Relaxed structures: MgZnO2

Films of MgZnO2 with (100) faces were cut to different thicknesses. Each has the bulk's composition, and bare surfaces. Indices refer to the conventional cell of the ordered crystal (Ama2). On the tetragonal axes of the simpler crystal in which Mg and Zn aren't told apart, (100) is of the type {001}. The in-plane lattice was held at the bulk's, and all atoms relaxed.

MgZnO2 (Ama2), relaxed in PBE (VASP):
{"group": "Ama2", "cell": {"a": 6.572, "b": 7.902, "c": 7.904}, "sites": [["Mg", "4a", 0, 0, 0.3211], ["Mg", "4b", 0.25, 0.324, 0.5012], ["O", "4b", 0.25, 0.4982, 0.6845], ["O", "4b", 0.25, 0.4986, 0.3173], ["O", "8c", 0.0029, 0.1835, 0.4968], ["Zn", "4a", 0, 0, 0.6795], ["Zn", "4b", 0.25, 0.1826, 0.0029]]}

The (100) surface of MgZnO2 (Ama2), 4.9 Å film, relaxed in PBE (VASP):
12
Lattice="5.5886 0 0 -0.0015 5.5885 0 0 0 16.2862" pbc="T T F"
O 4.546 1.001 6.479
O 0.989 4.543 6.523
Mg 4.637 4.635 6.502
Zn 0.881 0.865 6.841
O 3.781 3.805 8.045
Zn 3.84 1.748 8.143
Mg 1.79 3.798 8.143
O 1.783 1.806 8.241
Zn 4.723 4.707 9.446
Mg 0.954 0.951 9.784
O 4.587 1.042 9.807
O 1.044 4.598 9.763

The (100) surface of MgZnO2 (Ama2), 8.2 Å film, relaxed in PBE (VASP):
20
Lattice="5.5886 0 0 -0.0015 5.5885 0 0 0 19.5724" pbc="T T F"
O 4.558 1.016 6.47
O 1 4.563 6.521
Mg 4.652 4.656 6.596
Zn 0.9 0.891 6.766
Zn 3.833 1.78 8.089
Mg 1.802 3.804 8.111
O 3.803 3.831 8.12
O 1.786 1.812 8.173
Mg 1.007 0.983 9.786
O 4.588 1.043 9.786
O 1.06 4.573 9.786
Zn 4.599 4.563 9.786
O 1.786 1.812 11.4
Zn 3.833 1.78 11.483
Mg 1.802 3.804 11.461
O 3.803 3.831 11.453
Zn 0.9 0.891 12.806
Mg 4.652 4.656 12.977
O 4.558 1.016 13.102
O 1 4.563 13.051

The (100) surface of MgZnO2 (Ama2), 11.5 Å film, relaxed in PBE (VASP):
28
Lattice="5.5886 0 0 -0.0015 5.5885 0 0 0 22.8586" pbc="T T F"
O 4.54 1 6.469
O 0.979 4.547 6.521
Mg 4.63 4.639 6.575
Zn 0.878 0.871 6.797
Zn 3.808 1.764 8.082
Mg 1.78 3.787 8.108
O 3.78 3.814 8.097
O 1.763 1.793 8.202
Mg 0.99 0.969 9.834
O 4.573 1.026 9.778
Zn 4.584 4.548 9.756
O 1.043 4.559 9.784
O 1.758 1.783 11.441
Zn 3.805 1.783 11.429
Mg 1.799 3.788 11.429
O 3.805 3.83 11.417
Mg 4.618 4.598 13.024
Zn 1.041 1.003 13.102
O 4.563 1.015 13.081
O 1.028 4.545 13.075
O 3.794 3.826 14.657
O 1.774 1.807 14.761
Zn 3.824 1.78 14.777
Mg 1.801 3.808 14.75
Zn 4.717 4.71 16.062
Mg 0.949 0.957 16.283
O 1.04 4.608 16.338
O 4.589 1.048 16.389

The (100) surface of MgZnO2 (Ama2), 14.8 Å film, relaxed in PBE (VASP):
36
Lattice="5.5886 0 0 -0.0015 5.5885 0 0 0 26.1448" pbc="T T F"
O 4.548 1.01 6.464
O 0.988 4.559 6.518
Mg 4.64 4.65 6.582
Zn 0.887 0.884 6.782
Zn 3.817 1.775 8.077
Mg 1.79 3.799 8.105
O 3.791 3.826 8.107
O 1.772 1.805 8.188
Mg 0.998 0.981 9.818
O 4.582 1.037 9.774
O 1.051 4.571 9.78
Zn 4.592 4.557 9.773
O 1.769 1.797 11.42
Zn 3.816 1.797 11.421
Mg 1.809 3.802 11.425
O 3.818 3.845 11.441
Zn 1.049 1.008 13.072
O 4.573 1.021 13.072
O 1.036 4.554 13.072
Mg 4.624 4.604 13.072
O 1.769 1.797 14.725
Zn 3.816 1.797 14.723
Mg 1.809 3.802 14.72
O 3.818 3.845 14.704
Mg 0.998 0.981 16.327
O 4.582 1.037 16.371
O 1.051 4.571 16.365
Zn 4.592 4.557 16.372
O 1.772 1.805 17.957
Mg 1.79 3.799 18.039
O 3.791 3.826 18.038
Zn 3.817 1.775 18.068
Zn 0.887 0.884 19.363
O 0.988 4.559 19.627
Mg 4.64 4.65 19.562
O 4.548 1.01 19.68
